GeSi3C (R3m)

The starting structure is that of Si (Fd-3m), with 1/5 of the Si replaced by Ge and 1/5 of the Si replaced by C in one ordered arrangement.

Structure relaxed by PBE in the program VASP. Relaxed separately: the machine-learned potential MACE-MPA-0.

Computing times, on virtual CPUs of a shared server
Method | k-points | One run
PBE (VASP) | 11×11×11 | 3.3 min on 4 CPUs
rSCAN (VASP) | 11×11×11 | 3.3 min on 16 CPUs
MACE-MPA-0 | n/a | under 1 s on 1 CPU
One run is the wall time to compute the 10-atom cell from scratch, at fixed geometry with those k-points, plus any analysis of its bands, orbitals and charges, which differs between methods.

The density of states is a broadened average over interpolated bands, and can be 20% or more from the value at the Fermi level itself. The formation energy's elemental references include diamond-cubic C.

data_GeSi3C
_symmetry_space_group_name_H-M 'R3m'
_symmetry_Int_Tables_number 160
_cell_length_a 3.607
_cell_length_b 3.607
_cell_length_c 45.178
_cell_angle_alpha 90
_cell_angle_beta 90
_cell_angle_gamma 120
loop_
_atom_site_label
_atom_site_fract_x
_atom_site_fract_y
_atom_site_fract_z
C1 0 0 0.546
C2 0 0 0.7524
Si1 0 0 0.9468
Si2 0 0 0.3003
Si3 0 0 0.1499
Si4 0 0 0.5037
Si5 0 0 0.0979
Si6 0 0 0.3522
Ge1 0 0 0.8931
Ge2 0 0 0.7076

At 0 K, MACE-MPA-0 finds no imaginary vibration in a supercell of 40 atoms. In PBE it is unstable against its elements.

Formation energy (eV/atom): PBE gives 0.367, MACE-MPA-0 gives 0.315
Volume per atom (Å³): PBE gives 16.97, MACE-MPA-0 gives 16.70
Bulk modulus (GPa): MACE-MPA-0 gives 93
Density of states at E_F (states/eV per atom): PBE gives 0.10

It has no band gap in PBE. The tight-binding model GFN1-xTB disagrees on the volume per atom, giving 18.27 Å³.